Relaxed structures from a DFT study of Al on Ti's site in PbTiO3 (P4mm)

They can include metastable forms and reference structures, such as a clean host or a free molecule. Learned potentials proposed many of the starting structures, and made any amorphous part.

A periodic cell (AlO36Pb12Ti11, charge -1), relaxed in r2SCAN:
60
Lattice="7.6846 -3.8423 4.4826 3.8423 7.6846 -4.4826 -3.8423 7.6846 4.4826" pbc="T T T"
Pb 3.881 7.722 -4.348
O 3.844 5.766 -2.808
Ti 5.775 5.79 -2.352
O 1.924 1.918 -0.648
O 1.913 5.731 -0.603
O 5.783 5.795 -0.593
O 1.96 9.611 -0.597
Pb 0.033 3.802 0.134
Pb 3.796 3.813 0.132
Pb 7.685 3.853 0.114
Pb 0.021 7.668 0.098
Pb 3.902 7.743 0.073
Pb 7.622 7.74 0.075
Pb 0.024 11.546 0.101
Pb 3.902 11.463 0.073
O 0 9.602 1.648
O 1.919 0.043 1.72
O 5.754 0.004 1.675
O 0.044 1.922 1.717
O 3.794 1.922 1.721
O 7.674 1.918 1.674
O 1.92 3.8 1.718
O 5.758 3.838 1.678
O 9.605 3.843 1.681
O 0.008 5.758 1.671
O 3.849 5.752 1.684
O 7.692 5.757 1.688
O 1.917 7.682 1.681
O 5.759 7.677 1.695
O 3.833 9.603 1.699
O 1.916 11.53 1.689
Ti 5.717 1.92 2.13
Ti 9.597 1.916 2.122
Ti 1.937 5.735 2.128
Ti 5.774 5.757 2.143
Ti 9.639 5.775 2.124
Ti 1.91 9.606 2.135
Ti 5.763 9.607 2.121
Al 1.918 1.919 2.19
O 5.791 -1.921 3.899
O 5.734 1.924 3.886
O 1.935 5.735 3.886
O -1.915 5.793 3.894
O 5.779 5.767 3.898
O 1.903 9.602 3.897
O 5.754 9.598 3.88
O 1.921 1.927 3.989
Pb 3.765 3.766 4.535
Pb -0.047 7.714 4.613
Pb 3.827 7.691 4.575
O 5.768 3.831 6.141
O 3.831 5.768 6.144
O 5.763 7.687 6.129
O 5.769 0.005 6.176
O 3.849 1.916 6.181
O 1.916 3.849 6.18
O 0.005 5.769 6.175
Ti 5.774 1.923 6.616
Ti 5.749 5.749 6.556
Ti 1.921 5.771 6.622

A periodic cell (AlO36Pb12Ti11, charge +1), relaxed in r2SCAN:
60
Lattice="7.6846 -3.8423 4.4826 3.8423 7.6846 -4.4826 -3.8423 7.6846 4.4826" pbc="T T T"
Pb 3.88 7.702 -4.356
O 3.882 5.708 -2.818
Ti 5.753 5.823 -2.325
O 1.952 1.884 -0.654
O 2.262 9.864 -0.651
O 5.78 5.746 -0.575
O 1.946 5.752 -0.618
Pb 0.04 3.828 -0.033
Pb 3.805 3.825 0.11
Pb -0.018 7.648 0.072
Pb 7.656 7.639 0.141
Pb 3.831 7.702 0.123
Pb 0.067 11.518 0.084
Pb 7.665 3.856 0.159
Pb 3.905 11.428 0.309
O 0.044 1.931 1.536
O 0.001 5.748 1.529
O 1.878 3.805 1.57
O 2.019 11.506 1.615
O 5.708 -0.017 1.719
O 7.664 1.9 1.703
O 5.759 3.844 1.711
O 9.652 3.859 1.715
O 7.704 5.784 1.728
O 1.906 7.661 1.739
O 5.732 7.677 1.717
O 0.031 9.628 1.65
O 3.836 9.588 1.742
O 1.906 0.062 1.781
O 3.735 1.949 1.792
O 3.807 5.724 1.779
Ti 9.599 1.916 2.109
Al 1.845 1.986 2.123
Ti 1.869 5.643 2.107
Ti 9.719 5.813 2.063
Ti 5.658 1.935 2.152
Ti 5.742 5.743 2.195
Ti 1.891 9.545 2.195
Ti 5.782 9.559 2.226
O -1.706 5.578 3.832
O 5.725 -1.922 3.929
O 5.729 1.964 3.905
O 1.558 2.26 3.909
O 1.618 5.419 3.869
O 5.758 5.742 3.946
O 1.866 9.601 3.95
O 5.75 9.554 3.979
Pb 3.757 3.779 4.56
Pb -0.064 7.712 4.619
Pb 3.839 7.718 4.637
O 5.769 0.004 6.028
O -0.008 5.704 6.121
O 5.742 7.67 6.147
O 3.829 1.911 6.218
O 1.856 3.813 6.229
O 5.801 3.814 6.16
O 3.8 5.723 6.173
Ti 5.807 1.888 6.556
Ti 5.764 5.74 6.556
Ti 1.919 5.776 6.655

A periodic cell (AlO36Pb12Ti11, atomic moments summing to 0.9 μB), relaxed in r2SCAN:
60
Lattice="7.6846 -3.8423 4.4826 3.8423 7.6846 -4.4826 -3.8423 7.6846 4.4826" pbc="T T T"
Pb 3.883 7.7 -4.346
O 3.848 5.746 -2.814
Ti 5.763 5.787 -2.342
O 1.933 1.914 -0.64
O 1.917 5.724 -0.609
O 5.781 5.763 -0.586
O 2.024 9.647 -0.611
Pb 0.029 3.808 0.096
Pb 3.796 3.812 0.126
Pb 7.668 3.841 0.128
Pb 0.002 7.657 0.097
Pb 3.854 7.704 0.09
Pb 7.641 7.681 0.137
Pb 0.02 11.528 0.097
Pb 3.911 11.437 0.155
O -0.003 5.745 1.642
O 0.003 9.597 1.646
O 1.909 0.046 1.736
O 5.734 -0.006 1.691
O 0.041 1.922 1.664
O 3.77 1.923 1.737
O 7.662 1.903 1.681
O 1.904 3.794 1.675
O 5.753 3.834 1.693
O 9.607 3.839 1.693
O 3.835 5.737 1.703
O 7.688 5.765 1.684
O 1.907 7.668 1.697
O 5.747 7.676 1.696
O 3.831 9.59 1.714
O 1.932 11.518 1.673
Al 1.894 1.933 2.142
Ti 5.693 1.917 2.147
Ti 9.589 1.904 2.116
Ti 1.917 5.708 2.13
Ti 9.66 5.767 2.106
Ti 5.755 5.748 2.159
Ti 1.897 9.59 2.155
Ti 5.76 9.588 2.171
O 5.751 -1.905 3.918
O 5.726 1.919 3.901
O 1.803 2.029 3.943
O -1.883 5.739 3.885
O 1.875 5.663 3.891
O 5.762 5.753 3.912
O 1.885 9.606 3.913
O 5.75 9.572 3.926
Pb 3.779 3.781 4.553
Pb -0.058 7.703 4.616
Pb 3.812 7.682 4.599
O 5.754 -0.002 6.131
O 5.753 7.674 6.129
O 3.83 1.91 6.183
O 1.896 3.833 6.211
O 5.77 3.824 6.16
O -0.005 5.747 6.161
O 3.817 5.753 6.161
Ti 5.773 1.911 6.606
Ti 5.749 5.746 6.566
Ti 1.912 5.768 6.643

A periodic cell (AlO69Pb23Ti22, charge -1), relaxed in r2SCAN:
115
Lattice="-11.5269 3.8423 0 0 -11.5269 4.4826 -3.8423 7.6846 8.9651" pbc="T T T"
Pb -11.485 3.883 0.144
O -3.84 -1.919 1.678
O -9.605 0.011 1.692
O -5.764 0.001 1.676
O -1.915 0.003 1.687
O -11.52 1.927 1.688
O -7.686 1.926 1.687
O -3.828 1.921 1.685
O -9.605 3.892 1.734
Ti -9.607 -1.915 2.129
Ti -5.764 -1.922 2.131
Ti -1.917 -1.92 2.134
Ti -5.752 1.923 2.133
Ti -1.877 1.921 2.14
Ti -9.602 1.962 2.145
O -9.609 -5.769 3.839
O -5.783 -5.768 3.886
O -1.929 -5.765 3.893
O -9.607 -1.94 3.889
O -5.762 -1.918 3.886
O -1.927 -1.931 3.889
O -9.605 1.941 3.902
O -5.754 1.913 3.887
O -1.896 1.922 3.898
O -9.605 5.767 3.99
Pb -3.846 -7.687 4.599
Pb -7.729 -7.648 4.625
Pb -11.488 -3.886 4.625
Pb -7.731 -3.887 4.619
Pb -3.855 -3.852 4.589
Pb -11.523 -0.005 4.594
Pb -7.69 -0.001 4.589
Pb -3.832 -0.001 4.582
Pb -3.842 3.847 4.584
Pb -11.462 3.905 4.552
Pb -7.75 3.908 4.552
O -5.765 -0.002 6.149
O -5.77 -7.682 6.166
O -1.917 -7.691 6.163
O -11.476 -5.765 6.214
O -7.738 -5.765 6.212
O -3.857 -5.768 6.163
O -9.605 -3.897 6.208
O -5.771 -3.848 6.162
O -1.921 -3.845 6.154
O -11.527 -1.931 6.165
O -7.688 -1.931 6.158
O -3.843 -1.926 6.153
O -9.606 -0.02 6.162
O -11.523 1.913 6.165
O -7.689 1.914 6.16
O -3.846 1.919 6.15
O -13.451 3.845 6.167
O -9.608 3.833 6.18
O -5.76 3.848 6.162
O -11.533 5.764 6.179
O -7.678 5.764 6.18
O -13.453 7.683 6.167
Ti -5.812 -5.765 6.616
Ti -1.931 -5.766 6.61
Ti -9.607 -1.968 6.614
Ti -5.766 -1.921 6.606
Ti -1.912 -1.913 6.604
Ti -9.604 1.904 6.615
Ti -5.774 1.932 6.6
Ti -13.454 5.767 6.616
Ti -9.604 5.763 6.606
Ti -5.755 5.766 6.624
Al -9.607 -5.766 6.689
O -5.79 -5.765 8.374
O -13.458 -1.918 8.365
O -9.603 -1.95 8.372
O -5.762 -1.912 8.361
O -13.445 1.922 8.363
O -9.602 1.909 8.374
O -5.77 1.924 8.359
O -13.458 5.77 8.376
O -9.605 5.762 8.366
O -5.758 5.756 8.381
O -13.446 9.617 8.368
Pb -11.461 -3.907 9.03
Pb -7.756 -3.913 9.031
Pb -3.863 -3.848 9.058
Pb -11.524 -0.02 9.057
Pb -7.683 -0.014 9.069
Pb -3.852 0.006 9.058
Pb -7.682 3.845 9.063
Pb -11.522 3.852 9.055
Pb -3.835 3.856 9.078
Pb -11.531 7.698 9.074
Pb -7.674 7.691 9.071
O -3.839 -5.763 10.634
O -5.761 -3.846 10.648
O -11.523 -1.917 10.648
O -3.849 -1.92 10.617
O -13.45 -0.004 10.615
O -9.605 0.001 10.639
O -5.764 -0.002 10.639
O -11.525 1.921 10.617
O -7.686 1.923 10.645
O -3.844 1.923 10.643
O -13.448 3.849 10.62
O -9.606 3.841 10.638
O -5.761 3.841 10.644
O -11.528 5.766 10.64
O -9.606 -3.836 10.663
O -7.688 -1.917 10.657
Ti -13.451 1.921 11.049
Ti -13.438 -1.926 11.089
Ti -9.607 -1.916 11.112
Ti -5.772 -1.933 11.093
Ti -9.611 1.919 11.092
Ti -5.764 1.917 11.103
O -9.603 -1.922 12.869
O -5.75 -1.929 12.853

A periodic cell (AlO69Pb23Ti22, charge +1), relaxed in r2SCAN:
115
Lattice="-11.5269 3.8423 0 0 -11.5269 4.4826 -3.8423 7.6846 8.9651" pbc="T T T"
Pb -11.493 3.873 0.108
O -3.827 -1.888 1.694
O -9.607 0.035 1.692
O -5.758 0.032 1.702
O -1.892 0.043 1.729
O -11.522 1.939 1.702
O -7.696 1.955 1.704
O -3.816 1.967 1.746
O -9.636 3.94 1.787
Ti -9.595 -1.887 2.121
Ti -5.752 -1.9 2.138
Ti -1.813 1.991 2.077
Ti -1.914 -1.891 2.16
Ti -5.752 1.949 2.155
Ti -9.606 2.001 2.17
O -9.577 -5.788 3.81
O -1.613 2.202 3.845
O -5.79 -5.771 3.878
O -1.961 -5.734 3.88
O -9.58 -1.899 3.88
O -5.735 -1.878 3.9
O -1.932 -1.909 3.915
O -9.598 1.942 3.926
O -5.795 1.955 3.915
Pb -11.501 -3.864 4.441
Pb -3.807 3.844 4.543
Pb -3.877 -7.663 4.59
Pb -7.698 -3.876 4.578
Pb -3.846 -3.866 4.609
Pb -11.522 0.023 4.563
Pb -7.713 -0.025 4.601
Pb -3.873 -0.041 4.601
Pb -7.667 3.817 4.597
Pb -11.489 3.901 4.571
Pb -7.745 -7.615 4.66
O -1.898 -7.679 6.011
O -11.488 -5.725 6.032
O -9.634 -3.873 6.019
O -11.531 -1.931 6.011
O -3.839 -1.904 6.15
O -7.687 1.928 6.144
O -5.786 3.85 6.14
O -13.36 7.677 6.098
O -5.792 -7.656 6.185
O -3.841 -5.78 6.207
O -1.908 -3.852 6.193
O -5.755 -3.842 6.17
O -7.706 -1.941 6.215
O -9.625 -0.025 6.199
O -5.75 0.003 6.155
O -11.527 1.936 6.169
O -3.824 1.971 6.154
O -13.44 3.87 6.169
O -9.609 3.862 6.166
O -11.518 5.79 6.205
O -7.695 5.793 6.159
O -7.773 -5.716 6.263
Ti -9.664 -2.025 6.542
Ti -5.826 -5.753 6.646
Ti -1.891 -5.802 6.55
Al -9.675 -5.683 6.589
Ti -5.775 -1.93 6.619
Ti -1.909 -1.922 6.612
Ti -9.615 1.899 6.611
Ti -5.766 1.933 6.596
Ti -5.756 5.772 6.591
Ti -13.464 5.746 6.651
Ti -9.573 5.744 6.671
O -13.223 -2.151 8.309
O -9.884 -2.231 8.309
O -5.759 5.777 8.344
O -5.781 -5.755 8.399
O -9.938 -5.411 8.369
O -5.736 -1.937 8.375
O -13.449 1.927 8.369
O -9.593 1.923 8.366
O -5.791 1.913 8.355
O -13.467 5.783 8.404
O -9.57 5.751 8.423
O -13.43 9.631 8.35
Pb -7.757 -3.882 9.018
Pb -3.868 -3.832 9.046
Pb -11.513 -0.027 9.005
Pb -7.658 0.033 9.073
Pb -3.843 0.017 9.064
Pb -11.509 3.861 9.067
Pb -7.671 3.868 9.072
Pb -3.838 3.883 9.098
Pb -11.527 7.735 9.103
Pb -7.656 7.733 9.113
Pb -11.445 -3.918 9.227
O -3.81 -5.803 10.613
O -5.734 -3.852 10.603
O -11.507 -1.982 10.583
O -7.705 -1.952 10.62
O -3.838 -1.94 10.604
O -13.413 -0.029 10.574
O -9.622 -0.02 10.62
O -5.776 -0.003 10.623
O -11.512 1.922 10.594
O -7.692 1.904 10.618
O -13.443 3.854 10.63
O -11.515 5.781 10.649
O -9.642 -3.845 10.679
O -3.849 1.931 10.655
O -9.591 3.851 10.664
O -5.77 3.86 10.651
Ti -13.429 1.925 11.023
Ti -13.441 -1.906 11.078
Ti -9.584 -1.896 11.13
Ti -5.771 -1.94 11.058
Ti -9.615 1.929 11.084
Ti -5.768 1.942 11.093
O -5.771 -1.955 12.814
O -9.601 -1.894 12.883

A periodic cell (AlO69Pb23Ti22, atomic moments summing to 0.9 μB), relaxed in r2SCAN:
115
Lattice="-11.5269 3.8423 0 0 -11.5269 4.4826 -3.8423 7.6846 8.9651" pbc="T T T"
Pb -11.487 3.879 0.139
O -3.839 -1.914 1.677
O -9.606 0.014 1.688
O -5.765 0.005 1.675
O -1.912 0.005 1.681
O -11.52 1.929 1.692
O -7.688 1.933 1.681
O -3.83 1.926 1.692
O -9.608 3.896 1.728
Ti -9.607 -1.912 2.124
Ti -5.763 -1.919 2.129
Ti -1.919 -1.917 2.134
Ti -5.754 1.928 2.135
Ti -1.873 1.924 2.13
Ti -9.601 1.969 2.146
O -9.608 -5.773 3.841
O -5.781 -5.772 3.883
O -1.931 -5.761 3.89
O -9.608 -1.936 3.886
O -5.755 -1.913 3.885
O -1.929 -1.924 3.89
O -9.599 1.945 3.904
O -5.771 1.926 3.891
O -1.875 1.926 3.889
O -9.642 5.813 3.969
Pb -3.848 -7.683 4.599
Pb -7.729 -7.646 4.627
Pb -11.494 -3.881 4.609
Pb -7.726 -3.883 4.607
Pb -3.856 -3.853 4.59
Pb -11.524 -0.004 4.594
Pb -7.69 -0.004 4.583
Pb -3.836 -0.005 4.588
Pb -3.828 3.85 4.588
Pb -11.47 3.898 4.568
Pb -7.723 3.88 4.582
O -1.923 -3.841 6.147
O -3.844 -1.92 6.146
O -5.767 -0.001 6.142
O -7.688 1.922 6.144
O -3.846 1.923 6.15
O -5.769 3.848 6.148
O -5.773 -7.677 6.162
O -1.914 -7.688 6.154
O -11.476 -5.759 6.191
O -7.741 -5.756 6.207
O -3.858 -5.766 6.161
O -9.611 -3.894 6.175
O -5.768 -3.848 6.156
O -11.528 -1.928 6.153
O -7.688 -1.933 6.154
O -9.602 -0.016 6.157
O -11.523 1.918 6.165
O -9.605 3.84 6.174
O -13.449 3.85 6.159
O -11.53 5.762 6.192
O -7.681 5.765 6.182
O -13.454 7.681 6.17
Ti -5.816 -5.764 6.618
Ti -1.933 -5.765 6.607
Ti -9.608 -1.971 6.599
Ti -5.767 -1.923 6.601
Ti -1.914 -1.912 6.601
Ti -9.606 1.904 6.61
Ti -5.77 1.929 6.595
Ti -13.454 5.77 6.621
Ti -9.599 5.761 6.625
Ti -5.755 5.766 6.619
Al -9.61 -5.758 6.663
O -5.789 -5.763 8.375
O -9.614 -1.979 8.36
O -13.456 -1.921 8.362
O -5.76 -1.921 8.358
O -13.454 1.921 8.36
O -9.596 1.91 8.369
O -5.776 1.921 8.354
O -13.462 5.768 8.383
O -9.598 5.754 8.384
O -5.758 5.752 8.377
O -13.439 9.616 8.367
Pb -11.441 -3.927 9.038
Pb -7.751 -3.907 9.042
Pb -3.86 -3.849 9.063
Pb -11.524 -0.026 9.057
Pb -7.681 -0.012 9.071
Pb -3.852 0.007 9.058
Pb -11.522 3.849 9.057
Pb -7.678 3.846 9.07
Pb -3.833 3.859 9.08
Pb -11.533 7.702 9.085
Pb -7.673 7.697 9.078
O -3.838 -5.767 10.634
O -5.758 -3.848 10.643
O -3.849 -1.92 10.618
O -13.449 -0.006 10.608
O -9.603 -0.002 10.63
O -5.764 -0.003 10.632
O -11.524 1.92 10.619
O -7.685 1.918 10.637
O -3.845 1.922 10.643
O -13.45 3.847 10.619
O -9.604 3.841 10.636
O -5.761 3.844 10.641
O -11.528 5.765 10.641
O -9.607 -3.838 10.67
O -11.521 -1.911 10.651
O -7.69 -1.923 10.652
Ti -13.449 1.92 11.046
Ti -13.434 -1.929 11.086
Ti -9.609 -1.915 11.115
Ti -5.773 -1.934 11.089
Ti -9.609 1.92 11.088
Ti -5.765 1.921 11.098
O -5.753 -1.932 12.85
O -9.607 -1.919 12.874

A periodic cell (AlO36Pb12Ti11, charge +1), relaxed in HSE06:
60
Lattice="7.6846 -3.8423 4.4826 3.8423 7.6846 -4.4826 -3.8423 7.6846 4.4826" pbc="T T T"
Pb 3.877 7.713 -4.325
O 3.894 5.692 -2.823
Ti 5.753 5.823 -2.325
O 1.949 1.897 -0.698
O 1.954 5.75 -0.66
O 2.272 9.873 -0.679
O 5.776 5.741 -0.616
Pb 0.04 3.829 -0.018
Pb 3.798 3.825 0.15
Pb -0.017 7.644 0.106
Pb 0.077 11.516 0.099
Pb 7.672 3.855 0.197
Pb 7.671 7.626 0.177
Pb 3.828 7.692 0.17
Pb 3.915 11.409 0.361
O 0.035 1.932 1.522
O 0.004 5.749 1.522
O 1.872 3.819 1.556
O 0.037 9.639 1.649
O 2.055 11.497 1.573
O 5.701 -0.01 1.717
O 7.669 1.904 1.7
O 5.762 3.844 1.714
O 9.663 3.858 1.711
O 7.706 5.781 1.73
O 1.901 7.658 1.747
O 5.733 7.671 1.717
O 3.836 9.584 1.744
O 1.904 0.057 1.788
O 3.733 1.962 1.806
O 3.8 5.721 1.787
Ti 9.607 1.915 2.108
Al 1.828 2.01 2.142
Ti 1.857 5.636 2.133
Ti 9.722 5.819 2.083
Ti 5.659 1.941 2.165
Ti 5.739 5.739 2.204
Ti 1.887 9.531 2.197
Ti 5.789 9.548 2.225
O 1.592 5.396 3.847
O -1.692 5.567 3.793
O 5.731 -1.922 3.882
O 5.725 1.967 3.876
O 1.499 2.315 3.909
O 5.756 5.735 3.916
O 1.858 9.603 3.913
O 5.76 9.552 3.94
Pb 3.762 3.783 4.604
Pb -0.071 7.716 4.662
Pb 3.846 7.729 4.665
O 5.771 -0.001 6.021
O -0.008 5.689 6.099
O 5.739 7.67 6.13
O 3.829 1.908 6.217
O 1.846 3.81 6.222
O 5.804 3.817 6.153
O 3.796 5.725 6.164
Ti 5.817 1.882 6.567
Ti 5.768 5.742 6.555
Ti 1.922 5.784 6.648

A periodic cell (AlO36Pb12Ti11, net moment 1 μB), relaxed in HSE06:
60
Lattice="7.6846 -3.8423 4.4826 3.8423 7.6846 -4.4826 -3.8423 7.6846 4.4826" pbc="T T T"
Pb 3.871 7.698 -4.312
O 3.857 5.738 -2.809
Ti 5.764 5.788 -2.347
O 1.929 1.909 -0.664
O 1.924 5.745 -0.642
O 5.783 5.764 -0.633
O 2.024 9.648 -0.641
Pb 0.019 3.82 0.112
Pb 0.002 7.656 0.134
Pb 3.845 7.683 0.134
Pb 0.026 11.523 0.123
Pb 3.796 3.816 0.159
Pb 7.666 3.841 0.162
Pb 7.654 7.677 0.179
Pb 3.924 11.419 0.238
O 0.024 1.923 1.635
O 1.899 3.807 1.647
O -0.003 5.75 1.638
O 1.969 11.509 1.638
O 1.912 0.043 1.721
O 5.73 -0.005 1.688
O 3.771 1.927 1.729
O 7.664 1.905 1.687
O 5.756 3.833 1.697
O 9.609 3.842 1.689
O 3.829 5.742 1.711
O 7.681 5.771 1.681
O 1.913 7.665 1.693
O 5.747 7.674 1.7
O 0.007 9.603 1.658
O 3.838 9.587 1.721
Al 1.882 1.946 2.111
Ti 9.593 1.908 2.122
Ti 1.908 5.703 2.146
Ti 9.658 5.769 2.119
Ti 5.693 1.918 2.159
Ti 5.75 5.744 2.165
Ti 1.897 9.577 2.157
Ti 5.771 9.578 2.191
O -1.864 5.723 3.85
O 5.738 -1.904 3.869
O 5.718 1.926 3.871
O 1.745 2.079 3.923
O 1.863 5.657 3.865
O 5.757 5.744 3.881
O 1.887 9.6 3.874
O 5.758 9.572 3.903
Pb 3.799 3.802 4.597
Pb -0.052 7.701 4.646
Pb 3.821 7.692 4.636
O 5.741 -0.005 6.118
O -0.004 5.717 6.121
O 5.756 7.674 6.139
O 3.83 1.91 6.188
O 1.895 3.825 6.212
O 5.77 3.825 6.155
O 3.818 5.751 6.167
Ti 5.782 1.907 6.614
Ti 5.753 5.747 6.585
Ti 1.913 5.773 6.636

A periodic cell (AlO36Pb12Ti11, charge -1), relaxed in HSE06:
60
Lattice="7.6846 -3.8423 4.4826 3.8423 7.6846 -4.4826 -3.8423 7.6846 4.4826" pbc="T T T"
Pb 3.885 7.724 -4.312
O 3.847 5.766 -2.811
Ti 5.778 5.788 -2.342
O 1.924 1.917 -0.68
O 1.917 5.735 -0.638
O 5.779 5.789 -0.624
O 1.955 9.61 -0.63
Pb 7.685 3.854 0.147
Pb 0.021 7.669 0.135
Pb 3.904 7.744 0.098
Pb 7.619 7.743 0.097
Pb 0.024 11.546 0.134
Pb 3.905 11.463 0.096
Pb 0.037 3.8 0.17
Pb 3.794 3.812 0.17
O 0 9.603 1.645
O 1.92 0.042 1.712
O 5.755 0.005 1.674
O 0.041 1.92 1.708
O 3.797 1.921 1.714
O 7.677 1.92 1.67
O 1.92 3.801 1.707
O 5.759 3.837 1.677
O 9.608 3.845 1.677
O 0.008 5.757 1.667
O 3.846 5.75 1.684
O 7.687 5.755 1.686
O 1.916 7.683 1.678
O 5.76 7.677 1.69
O 3.833 9.603 1.692
O 1.915 11.529 1.685
Ti 5.72 1.92 2.138
Ti 9.601 1.916 2.127
Ti 1.937 5.737 2.136
Ti 9.636 5.777 2.133
Ti 1.909 9.606 2.141
Ti 5.764 9.609 2.128
Al 1.918 1.92 2.208
Ti 5.771 5.756 2.151
O 5.757 9.601 3.846
O 5.787 -1.92 3.866
O 5.737 1.922 3.854
O 1.931 5.739 3.853
O -1.912 5.789 3.861
O 5.775 5.764 3.867
O 1.902 9.603 3.862
O 1.92 1.924 3.977
Pb 3.758 3.761 4.557
Pb 3.827 7.693 4.608
Pb -0.05 7.715 4.652
O 5.769 3.832 6.137
O 3.831 5.769 6.141
O 5.764 7.688 6.124
O 5.772 0.005 6.173
O 3.849 1.916 6.174
O 1.915 3.85 6.173
O 0.004 5.772 6.174
Ti 5.774 1.925 6.623
Ti 5.748 5.749 6.568
Ti 1.922 5.772 6.629

A periodic cell (AlO36Pb12Ti11, net moment 1 μB), relaxed in HSE06:
60
Lattice="7.6846 -3.8423 4.4826 3.8423 7.6846 -4.4826 -3.8423 7.6846 4.4826" pbc="T T T"
Pb 3.866 7.705 -4.323
O 3.858 5.758 -2.811
Ti 5.768 5.808 -2.363
O 1.935 1.926 -0.639
O 1.924 5.761 -0.64
O 5.8 5.796 -0.647
O 1.981 9.631 -0.648
Pb 0.018 3.829 0.123
Pb 3.816 3.826 0.145
Pb 7.668 3.857 0.147
Pb 0.013 7.668 0.137
Pb 3.849 7.688 0.133
Pb 0.031 11.528 0.135
Pb 7.642 7.707 0.19
Pb 3.898 11.468 0.208
O 1.959 11.52 1.64
O 1.928 0.044 1.682
O 5.744 0.001 1.676
O 0.036 1.93 1.652
O 3.796 1.929 1.681
O 7.673 1.915 1.686
O 1.92 3.806 1.659
O 5.763 3.845 1.685
O 9.607 3.853 1.677
O 0.004 5.75 1.656
O 3.842 5.755 1.688
O 7.681 5.787 1.662
O 1.916 7.678 1.684
O 5.753 7.687 1.713
O 0.008 9.609 1.668
O 3.847 9.592 1.715
Al 1.915 1.933 2.064
Ti 5.707 1.925 2.141
Ti 9.594 1.919 2.124
Ti 1.926 5.713 2.138
Ti 9.657 5.769 2.114
Ti 5.758 5.755 2.162
Ti 1.914 9.589 2.15
Ti 5.765 9.599 2.198
O 5.734 -1.883 3.868
O 5.714 1.926 3.857
O 1.872 1.976 3.893
O -1.871 5.729 3.858
O 1.912 5.697 3.855
O 5.763 5.748 3.878
O 1.911 9.607 3.868
O 5.754 9.588 3.914
Pb 3.82 3.817 4.611
Pb -0.022 7.704 4.622
Pb 3.829 7.697 4.63
O 5.742 0.006 6.117
O 0.007 5.736 6.112
O 3.836 1.918 6.204
O 1.913 3.834 6.214
O 5.773 3.834 6.171
O 3.832 5.761 6.179
O 5.763 7.683 6.154
Ti 5.783 1.919 6.623
Ti 1.921 5.78 6.634
Ti 5.762 5.761 6.605

A periodic cell (AlO36Pb12Ti11, charge +1), relaxed in DD-RSH-CAM:
60
Lattice="7.6846 -3.8423 4.4826 3.8423 7.6846 -4.4826 -3.8423 7.6846 4.4826" pbc="T T T"
Pb 3.877 7.722 -4.306
O 3.897 5.693 -2.822
Ti 5.757 5.82 -2.333
O 1.944 1.902 -0.718
O 1.952 5.746 -0.675
O 2.275 9.875 -0.687
O 5.784 5.738 -0.637
Pb 0.043 3.826 -0.002
Pb -0.021 7.636 0.125
Pb 0.077 11.519 0.112
Pb 3.795 3.822 0.168
Pb 7.672 3.857 0.214
Pb 7.678 7.615 0.194
Pb 3.825 7.68 0.189
Pb 3.918 11.407 0.368
O 0.033 1.934 1.525
O 0.003 5.748 1.529
O 1.872 3.823 1.556
O 2.064 11.495 1.563
O 5.7 -0.005 1.72
O 7.672 1.906 1.699
O 5.762 3.844 1.72
O 9.666 3.86 1.712
O 7.705 5.781 1.731
O 1.903 7.657 1.747
O 5.732 7.667 1.722
O 0.038 9.637 1.651
O 3.838 9.584 1.733
O 1.905 0.055 1.781
O 3.733 1.966 1.804
O 3.8 5.719 1.788
Ti 9.612 1.916 2.106
Ti 1.852 5.636 2.14
Ti 9.723 5.819 2.091
Ti 5.663 1.942 2.169
Al 1.822 2.019 2.152
Ti 5.737 5.736 2.209
Ti 1.888 9.531 2.189
Ti 5.788 9.545 2.221
O 1.59 5.391 3.839
O -1.694 5.564 3.78
O 5.729 -1.921 3.861
O 5.728 1.967 3.868
O 1.481 2.334 3.901
O 5.755 5.731 3.908
O 5.757 9.549 3.924
O 1.865 9.606 3.892
Pb 3.767 3.784 4.623
Pb -0.075 7.727 4.679
Pb 3.848 7.738 4.68
O 5.77 -0.004 6.026
O -0.006 5.686 6.092
O 5.741 7.673 6.124
O 3.827 1.903 6.216
O 1.843 3.809 6.215
O 5.802 3.815 6.15
O 3.795 5.728 6.162
Ti 5.768 5.744 6.548
Ti 5.816 1.878 6.568
Ti 1.919 5.785 6.64

A periodic cell (AlO36Pb12Ti11, charge -1), relaxed in DD-RSH-CAM:
60
Lattice="7.6846 -3.8423 4.4826 3.8423 7.6846 -4.4826 -3.8423 7.6846 4.4826" pbc="T T T"
Pb 3.89 7.728 -4.294
O 3.848 5.767 -2.811
Ti 5.779 5.786 -2.343
O 1.923 1.917 -0.697
O 1.916 5.735 -0.654
O 5.779 5.788 -0.638
O 1.954 9.609 -0.644
Pb 3.904 7.743 0.111
Pb 7.62 7.742 0.109
Pb 0.024 11.546 0.15
Pb 3.904 11.464 0.108
Pb 0.041 3.796 0.189
Pb 3.79 3.808 0.19
Pb 7.684 3.854 0.164
Pb 0.02 7.668 0.153
O 0.001 9.604 1.646
O 1.921 0.04 1.712
O 5.755 0.006 1.676
O 0.039 1.92 1.71
O 3.799 1.921 1.716
O 7.679 1.921 1.67
O 1.92 3.803 1.708
O 5.759 3.837 1.679
O 9.609 3.845 1.678
O 3.845 5.749 1.685
O 0.008 5.756 1.669
O 7.685 5.754 1.686
O 1.916 7.684 1.678
O 5.76 7.677 1.687
O 3.833 9.603 1.688
O 1.915 11.528 1.685
Ti 5.722 1.92 2.137
Ti 9.602 1.917 2.125
Ti 1.936 5.738 2.135
Ti 5.769 5.757 2.148
Ti 9.633 5.778 2.132
Ti 1.91 9.606 2.138
Ti 5.763 9.608 2.127
Al 1.918 1.92 2.218
O 5.787 -1.922 3.849
O 5.737 1.921 3.84
O 1.932 5.739 3.839
O -1.913 5.789 3.844
O 1.903 9.603 3.846
O 5.757 9.6 3.831
O 5.775 5.765 3.851
O 1.92 1.924 3.974
Pb 3.758 3.761 4.569
Pb 3.825 7.693 4.624
Pb -0.055 7.719 4.671
O 5.77 3.832 6.137
O 3.83 5.77 6.14
O 5.765 7.688 6.123
O 5.774 0.005 6.173
O 3.847 1.916 6.17
O 1.916 3.849 6.17
O 0.004 5.774 6.174
Ti 5.773 1.925 6.619
Ti 5.748 5.748 6.564
Ti 1.922 5.771 6.625
